Crystal record: CaLaCu2Ge4 (Amm2)

CaLaCu2Ge4 was modelled from CaLaNi2Si4 (Amm2) by replacing Ni by Cu, then replacing Si by Ge.

Our DFT code relaxed the cell in r2SCAN, with our DFT code's soft PAW datasets, plane waves to 500 eV, Gaussian smearing of 0.1 eV. A copy was also relaxed with the hybrid HSE06 (our DFT code), PBEsol (our DFT code) and the machine-learned potential PET-OMat-S.

Computing times, on virtual CPUs of a shared AMD EPYC server
Method | k-points | One run
r2SCAN (our DFT code) | 9×8×8 | 2.5 min on 1 CPU
r2SCAN (VASP) | 9×8×8 | not given
PBEsol (our DFT code) | 9×8×8 | 2 min on 1 CPU
HSE06 (our DFT code) | 9×8×8 | 2.2 min on 16 CPUs
HISS (our DFT code) | 9×8×8 | 2.2 min on 16 CPUs
PET-OMat-S | n/a | under 1 s on 1 CPU
One run is the wall time to compute the 8-atom cell from scratch, at fixed geometry with those k-points, plus any analysis of its bands, orbitals and charges, which differs between methods.

HSE06 tends to make a metal's bands too wide and its moments too large, so a GGA is often nearer to measurement. The density of states is a broadened average over interpolated bands, and can be 20% or more from the value at the Fermi level itself. The k-mesh alone can make changes of about 3% in the density of states, so its trend here is hardly resolved.

The crystal is orthorhombic (Amm2). Its primitive cell in extended XYZ format, in Å:
8
Lattice="-4.1377 0 0 0 4.3384 0 0 -2.1692 -8.7529" pbc="T T T"
Ge 0 0 -6.234
Ge 0 2.169 -2.557
Ge -2.069 2.169 -1.156
Ge -2.069 2.169 -6.289
Ca 0 0 -0.027
Cu 0 2.169 -4.947
Cu -2.069 0 -7.542
La -2.069 0 -3.703

At 0 K, PET-OMat-S finds no imaginary vibration in a supercell of 32 atoms.

Property | r2SCAN | HSE06 | PBEsol | PET-OMat-S
Formation energy (eV/atom) | −0.558 | −0.546 | −0.563 | −0.525
Volume per atom (Å³) | 19.64 | 19.78 | 19.13 | 20.05
Bulk modulus (GPa) | n/a | n/a | n/a | 72
Density of states within 0.4 eV of E_F (states/eV per atom) | 0.31 | 0.24 | 0.33 | n/a

It has no band gap in r2SCAN. It has none in HSE06 or HISS either.